Relaxed structures: InAl2PAs2

Hydrostatic pressure was applied to InAl2PAs2. The atoms and the lattice relaxed at each pressure.

InAl2PAs2 (Imm2), relaxed in r2SCAN (VASP):
{"group": "Imm2", "cell": {"a": 4.068, "b": 12.151, "c": 5.751}, "sites": [["Al", "4d", 0, 0.1646, 0.0046], ["As", "4d", 0, 0.3255, 0.2635], ["In", "2b", 0, 0.5, 0.9905], ["P", "2a", 0, 0, 0.2234]]}

InAl2PAs2 (Imm2), relaxed in LDA (GPAW):
{"group": "Imm2", "cell": {"a": 4.032, "b": 12.036, "c": 5.688}, "sites": [["Al", "4d", 0, 0.1644, 0.9957], ["As", "4d", 0, 0.3262, 0.7377], ["In", "2b", 0, 0.5, 0.0095], ["P", "2a", 0, 0, 0.7737]]}

InAl2PAs2 (Imm2), at 0.5 GPa, relaxed in r2SCAN (VASP):
{"group": "Imm2", "cell": {"a": 4.059, "b": 12.124, "c": 5.739}, "sites": [["Al", "4d", 0, 0.1646, 0.9955], ["As", "4d", 0, 0.3254, 0.7365], ["In", "2b", 0, 0.5, 0.0094], ["P", "2a", 0, 0, 0.7766]]}

InAl2PAs2 (Imm2), at 0.5 GPa, relaxed in PBEsol (VASP):
{"group": "Imm2", "cell": {"a": 4.058, "b": 12.114, "c": 5.728}, "sites": [["Al", "4d", 0, 0.1643, 0.9955], ["As", "4d", 0, 0.3259, 0.7371], ["In", "2b", 0, 0.5, 0.0099], ["P", "2a", 0, 0, 0.7749]]}

InAl2PAs2 (Imm2), at 0.5 GPa, relaxed in LDA (GPAW):
{"group": "Imm2", "cell": {"a": 4.024, "b": 12.01, "c": 5.676}, "sites": [["Al", "4d", 0, 0.1644, 0.9957], ["As", "4d", 0, 0.3262, 0.7377], ["In", "2b", 0, 0.5, 0.0094], ["P", "2a", 0, 0, 0.7738]]}

InAl2PAs2 (Imm2), at 1 GPa, relaxed in r2SCAN (VASP):
{"group": "Imm2", "cell": {"a": 4.05, "b": 12.098, "c": 5.726}, "sites": [["Al", "4d", 0, 0.1646, 0.0045], ["As", "4d", 0, 0.3254, 0.2636], ["In", "2b", 0, 0.5, 0.9906], ["P", "2a", 0, 0, 0.2233]]}

InAl2PAs2 (Imm2), at 1 GPa, relaxed in LDA (GPAW):
{"group": "Imm2", "cell": {"a": 4.015, "b": 11.984, "c": 5.663}, "sites": [["Al", "4d", 0, 0.1644, 0.9958], ["As", "4d", 0, 0.3262, 0.7376], ["In", "2b", 0, 0.5, 0.0094], ["P", "2a", 0, 0, 0.7738]]}

InAl2PAs2 (Imm2), at 2 GPa, relaxed in r2SCAN (VASP):
{"group": "Imm2", "cell": {"a": 4.033, "b": 12.048, "c": 5.702}, "sites": [["Al", "4d", 0, 0.1646, 0.9957], ["As", "4d", 0, 0.3254, 0.7364], ["In", "2b", 0, 0.5, 0.0092], ["P", "2a", 0, 0, 0.7766]]}

InAl2PAs2 (Imm2), at 2 GPa, relaxed in LDA (GPAW):
{"group": "Imm2", "cell": {"a": 3.999, "b": 11.935, "c": 5.64}, "sites": [["Al", "4d", 0, 0.1644, 0.9959], ["As", "4d", 0, 0.3261, 0.7376], ["In", "2b", 0, 0.5, 0.0092], ["P", "2a", 0, 0, 0.7738]]}
